Crystal record: Ba2In2AsP (Pmn21)

Ba2In2AsP was built from BaInP (Pnma) by replacing 50% of the P by As in an ordered pattern.

Method
VASP relaxed the cell in r2SCAN, with PBE PAW potentials (P, As, In_d, Ba_sv_GW), a 520 eV cutoff, Gaussian smearing of 0.1 eV. That geometry also served for PBEsol+D3 (GPAW). A copy was also relaxed with PBEsol (VASP) and the machine-learned potential SevenNet-0.

Computing times, on virtual CPUs of a shared Intel Xeon server
Method | k-points | One run
r2SCAN (VASP) | 4×7×4 | not given
r2SCAN (GPAW) | 4×7×4 | 25 min on 8 CPUs
PBEsol (VASP) | 4×7×4 | not given
PBEsol+D3 (GPAW) | 4×7×4 | 5.8 min on 4 CPUs
rMS-RPBEl (VASP) | 4×7×4 | not given
HSE06 (VASP) | 4×6×4 | not given
sX-LDA (VASP) | 4×6×4 | not given
SevenNet-0 | n/a | under 1 s on 1 CPU
One run is the wall time to compute the 12-atom cell from scratch, at fixed geometry with those k-points, plus any analysis of its bands, orbitals and charges, which differs between methods. HSE06 (VASP) takes its exact exchange from every second k-point along each axis. sX-LDA (VASP) takes its exact exchange from every second k-point along each axis.

The formation energy's elemental references include orthorhombic P. The density of states is a broadened average over interpolated bands, and can be 20% or more from the value at the Fermi level itself. The k-mesh alone can make changes of about 3% in the density of states, so its trend here is hardly resolved.

Structure
The crystal is orthorhombic (Pmn21). Its primitive cell in extended XYZ format, in Å:
12
Lattice="7.8239 0 0 0 5.0519 0 0 0 9.5078" pbc="T T T"
As 5.147 1.263 3.062
As 6.589 3.789 7.816
P 2.672 3.789 6.46
P 1.24 1.263 1.707
In 7.808 1.263 4.002
In 0.122 3.789 5.486
In 3.928 3.789 8.756
In 3.79 1.263 0.732
Ba 4.916 1.263 6.291
Ba 2.86 3.789 3.221
Ba 6.82 3.789 1.537
Ba 1.052 1.263 7.975

Properties
Formation energy (eV/atom): r2SCAN gives −0.983, PBEsol gives −0.807, SevenNet-0 gives −0.819
Volume per atom (Å³): r2SCAN gives 31.32, PBEsol gives 30.03, SevenNet-0 gives 32.48
Bulk modulus (GPa): SevenNet-0 gives 30
Density of states within 0.4 eV of E_F (states/eV per atom): r2SCAN gives 0.18, PBEsol gives 0.22, PBEsol+D3 gives 0.24

It has no band gap in r2SCAN. It has none in HSE06 or sX-LDA either.

Stability
At 0 K, SevenNet-0 finds no imaginary vibration in a supercell of 48 atoms.